Relaxed structures: FeCo7Ni2

The amount of Ru in FeCo7Ni2 was varied, by putting it in place of one Co atom (site 2 of 7) in cells of 40 and 10 atoms. In each cell the atoms and the lattice relaxed.

FeCo7Ni2 (P3m1), spin-polarized, relaxed in HSE06:
{"group": "P3m1", "cell": {"a": 2.565, "c": 20.533}, "sites": [["Co", "1b", "1/3", "2/3", 0.0498], ["Co", "1b", "1/3", "2/3", 0.2488], ["Co", "1b", "1/3", "2/3", 0.4482], ["Co", "1b", "1/3", "2/3", 0.8503], ["Co", "1c", "2/3", "1/3", 0.149], ["Co", "1c", "2/3", "1/3", 0.3524], ["Co", "1c", "2/3", "1/3", 0.7537], ["Fe", "1b", "1/3", "2/3", 0.6489], ["Ni", "1c", "2/3", "1/3", 0.5484], ["Ni", "1c", "2/3", "1/3", 0.9503]]}

Ru substituting for Co (site 2 of 7) in FeCo7Ni2 (P3m1), 3.57% Ru, spin-polarized, relaxed in r2SCAN:
{"group": "P3m1", "cell": {"a": 4.972, "c": 20.325}, "sites": [["Co", "1a", 0, 0, 0.3503], ["Co", "1a", 0, 0, 0.7541], ["Co", "1b", "1/3", "2/3", 0.0517], ["Co", "1b", "1/3", "2/3", 0.2482], ["Co", "1b", "1/3", "2/3", 0.4485], ["Co", "1b", "1/3", "2/3", 0.8505], ["Co", "3d", 0, 0.5, 0.7541], ["Co", "3d", 0.0003, 0.5002, 0.3512], ["Co", "3d", 0.3332, 0.1666, 0.448], ["Co", "3d", 0.3334, 0.1667, 0.8502], ["Co", "3d", 0.3362, 0.1681, 0.0485], ["Co", "3d", 0.3373, 0.1686, 0.2524], ["Co", "3d", 0.5009, 0.0018, 0.149], ["Fe", "1b", "1/3", "2/3", 0.6489], ["Fe", "3d", 0.3331, 0.1666, 0.649], ["Ni", "1a", 0, 0, 0.5476], ["Ni", "1a", 0, 0, 0.9502], ["Ni", "3d", 0.001, 0.5005, 0.95], ["Ni", "3d", 0.5002, 0.0003, 0.5476], ["Ru", "1a", 0, 0, 0.15]]}

Ru substituting for Co (site 2 of 7) in FeCo7Ni2 (P3m1), 3.57% Ru, spin-polarized, relaxed in PBEsol:
{"group": "P3m1", "cell": {"a": 4.928, "c": 20.0}, "sites": [["Co", "1a", 0, 0, 0.3496], ["Co", "1a", 0, 0, 0.7529], ["Co", "1b", "1/3", "2/3", 0.0516], ["Co", "1b", "1/3", "2/3", 0.2493], ["Co", "1b", "1/3", "2/3", 0.4477], ["Co", "1b", "1/3", "2/3", 0.8505], ["Co", "3d", 0.0001, 0.5, 0.7528], ["Co", "3d", 0.0011, 0.5005, 0.3499], ["Co", "3d", 0.3334, 0.1667, 0.8505], ["Co", "3d", 0.3335, 0.1667, 0.4478], ["Co", "3d", 0.3367, 0.1684, 0.251], ["Co", "3d", 0.337, 0.1685, 0.0501], ["Co", "3d", 0.501, 0.0019, 0.15], ["Fe", "1b", "1/3", "2/3", 0.6493], ["Fe", "3d", 0.3334, 0.1667, 0.6493], ["Ni", "1a", 0, 0, 0.5481], ["Ni", "1a", 0, 0, 0.9505], ["Ni", "3d", 0.0001, 0.5, 0.5482], ["Ni", "3d", 0.0006, 0.5003, 0.9504], ["Ru", "1a", 0, 0, 0.1508]]}

Ru substituting for Co (site 2 of 7) in FeCo7Ni2 (P3m1), 14.3% Ru, spin-polarized, relaxed in r2SCAN:
10
Lattice="2.5205 0 0 -1.2603 2.1828 0 0 0 20.3349" pbc="T T T"
Co 0 1.455 0.926
Ru 1.26 0.728 3.047
Co 0 1.455 5.194
Co 1.26 0.728 7.188
Co 0 1.455 9.144
Ni 1.26 0.728 11.146
Fe 0 1.455 13.192
Co 1.26 0.728 15.316
Co 0 1.455 17.254
Ni 1.26 0.728 19.267

Ru substituting for Co (site 2 of 7) in FeCo7Ni2 (P3m1), 14.3% Ru, spin-polarized, relaxed in PBEsol:
10
Lattice="2.5017 0 0 -1.2509 2.1666 0 0 0 19.9951" pbc="T T T"
Co 0 1.444 0.939
Ru 1.251 0.722 3.008
Co 0 1.444 5.079
Co 1.251 0.722 7.045
Co 0 1.444 8.984
Ni 1.251 0.722 10.976
Fe 0 1.444 12.982
Co 1.251 0.722 15.036
Co 0 1.444 16.974
Ni 1.251 0.722 18.953

Ru substituting for Co (site 2 of 7) in FeCo7Ni2 (P3m1), 14.3% Ru, spin-polarized, relaxed in HSE06:
10
Lattice="2.6001 0 0 -1.3 2.2517 0 0 0 20.6076" pbc="T T T"
Co 0 1.501 0.947
Ru 1.3 0.751 3.084
Co 0 1.501 5.204
Co 1.3 0.751 7.322
Co 0 1.501 9.27
Ni 1.3 0.751 11.32
Fe 0 1.501 13.371
Co 1.3 0.751 15.514
Co 0 1.501 17.484
Ni 1.3 0.751 19.521

Ru substituting for Co (site 2 of 7) in FeCo7Ni2 (P3m1), 14.3% Ru, spin-polarized, relaxed in HSE12s (doubtful):
10
Lattice="2.7145 0 0 -1.3572 2.3508 0 0 0 20.7751" pbc="T T T"
Co 0 1.567 1.046
Ru 1.357 0.784 3.124
Co 0 1.567 5.199
Co 1.357 0.784 7.374
Co 0 1.567 9.335
Ni 1.357 0.784 11.41
Fe 0 1.567 13.42
Co 1.357 0.784 15.65
Co 0 1.567 17.62
Ni 1.357 0.784 19.698
